Relaxed structures: Ba3MoO6

In Ba3MoO6, a fraction x of the Mo atoms was replaced by W. Every composition used one cell of 20 atoms with 2 of these sites, and the atoms and the lattice relaxed.

Ba3MoO6 (R-3), relaxed in PBEsol+U (VASP):
{"group": "R-3", "cell": {"a": 10.231, "c": 11.925}, "sites": [["Ba", "18f", 0.0401, 0.2692, 0.2065], ["Mo", "3a", 0, 0, 0], ["Mo", "3b", 0, 0, 0.5], ["O", "18f", 0.0238, 0.1697, 0.41], ["O", "18f", 0.0249, 0.1648, 0.9048]]}

Ba3MoO6 (R-3), relaxed in mBEEF (VASP):
{"group": "R-3", "cell": {"a": 10.314, "c": 12.029}, "sites": [["Ba", "18f", 0.0399, 0.2678, 0.207], ["Mo", "3a", 0, 0, 0], ["Mo", "3b", 0, 0, 0.5], ["O", "18f", 0.0248, 0.163, 0.9062], ["O", "18f", 0.0251, 0.168, 0.4107]]}

Ba6MoWO12 (R-3), relaxed in PBEsol+U (VASP):
{"group": "R-3", "cell": {"a": 10.229, "c": 11.951}, "sites": [["Ba", "18f", 0.04, 0.2694, 0.2071], ["Mo", "3b", 0, 0, 0.5], ["O", "18f", 0.0234, 0.1696, 0.4102], ["O", "18f", 0.0251, 0.165, 0.9048], ["W", "3a", 0, 0, 0]]}

Ba6MoWO12 (R-3), relaxed in mBEEF (VASP):
{"group": "R-3", "cell": {"a": 10.31, "c": 12.071}, "sites": [["Ba", "18f", 0.0395, 0.268, 0.2082], ["Mo", "3b", 0, 0, 0.5], ["O", "18f", 0.0249, 0.1633, 0.9061], ["O", "18f", 0.0251, 0.168, 0.411], ["W", "3a", 0, 0, 0]]}

Ba3WO6 (R-3), relaxed in HSE06 (our DFT code):
{"group": "R-3", "cell": {"a": 10.285, "c": 12.029}, "sites": [["Ba", "18f", 0.0392, 0.2683, 0.2078], ["O", "18f", 0.0244, 0.1629, 0.9062], ["O", "18f", 0.0249, 0.1679, 0.4109], ["W", "3a", 0, 0, 0], ["W", "3b", 0, 0, 0.5]]}

Ba3WO6 (R-3), relaxed in PBEsol+U (VASP):
{"group": "R-3", "cell": {"a": 10.241, "c": 11.945}, "sites": [["Ba", "18f", 0.0397, 0.2691, 0.207], ["O", "18f", 0.024, 0.1697, 0.41], ["O", "18f", 0.0248, 0.1648, 0.9048], ["W", "3a", 0, 0, 0], ["W", "3b", 0, 0, 0.5]]}
